Relaxed structures: Li3P

Films of Li3P with (10-10) faces were cut to different thicknesses. Each has the bulk's composition, and bare surfaces. The in-plane lattice was held at the bulk's, and all atoms relaxed.

The (10-10) surface of Li3P (P63/mmc), 3.6 Å film, relaxed in PBEsol (GPAW):
8
Lattice="4.2293 0 0 0 7.5565 0 0 0 15.4254" pbc="T T F"
Li 2.115 1.889 6.371
Li 0 4.175 6.555
Li 0 7.159 6.555
P 0 1.889 7.036
P 0 5.667 8.389
Li 0 0.397 8.871
Li 0 3.381 8.871
Li 2.115 5.667 9.054

The (10-10) surface of Li3P (P63/mmc), 7.3 Å film, relaxed in PBEsol (GPAW):
16
Lattice="4.2293 0 0 0 7.5565 0 0 0 19.0636" pbc="T T F"
Li 0 4.126 6.566
Li 0 7.209 6.566
P 0 1.889 6.842
Li 2.115 1.889 7.669
Li 2.115 5.667 7.678
P 0 5.667 8.65
Li 0 0.642 8.994
Li 0 3.136 8.994
Li 2.115 4.42 10.07
Li 2.115 6.914 10.07
P 2.115 1.889 10.414
Li 0 1.889 11.386
Li 0 5.667 11.395
P 2.115 5.667 12.221
Li 2.115 0.347 12.498
Li 2.115 3.431 12.498

The (10-10) surface of Li3P (P63/mmc), 10.9 Å film, relaxed in PBEsol (GPAW):
24
Lattice="4.2293 0 0 0 7.5565 0 0 0 22.7018" pbc="T T F"
Li 0 4.121 6.579
Li 0 7.213 6.579
P 0 1.889 6.776
Li 2.115 1.889 7.673
Li 2.115 5.667 7.736
P 0 5.667 8.712
Li 0 0.686 8.989
Li 0 3.092 8.989
Li 2.115 4.371 10.122
Li 2.115 6.964 10.122
P 2.115 1.889 10.301
Li 0 5.667 11.223
Li 0 1.889 11.479
P 2.115 5.667 12.4
Li 2.115 0.593 12.58
Li 2.115 3.186 12.58
Li 0 4.464 13.712
Li 0 6.87 13.712
P 0 1.889 13.989
Li 2.115 1.889 14.966
Li 2.115 5.667 15.029
P 0 5.667 15.926
Li 0 0.343 16.123
Li 0 3.435 16.123

The (10-10) surface of Li3P (P63/mmc), 14.6 Å film, relaxed in PBEsol (GPAW):
32
Lattice="4.2293 0 0 0 7.5565 0 0 0 26.34" pbc="T T F"
Li 0 4.123 6.575
Li 0 7.212 6.575
P 0 1.889 6.742
Li 2.115 1.889 7.653
Li 2.115 5.667 7.758
P 0 5.667 8.739
Li 0 0.693 8.97
Li 0 3.086 8.97
Li 2.115 4.359 10.135
Li 2.115 6.975 10.135
P 2.115 1.889 10.26
Li 0 5.667 11.251
Li 0 1.889 11.444
P 2.115 5.667 12.446
Li 2.115 0.641 12.599
Li 2.115 3.137 12.599
Li 0 4.419 13.741
Li 0 6.915 13.741
P 0 1.889 13.894
Li 2.115 5.667 14.896
Li 2.115 1.889 15.089
P 0 5.667 16.08
Li 0 0.581 16.205
Li 0 3.197 16.205
Li 2.115 4.471 17.37
Li 2.115 6.864 17.37
P 2.115 1.889 17.601
Li 0 1.889 18.582
Li 0 5.667 18.687
P 2.115 5.667 19.598
Li 2.115 0.345 19.765
Li 2.115 3.434 19.765
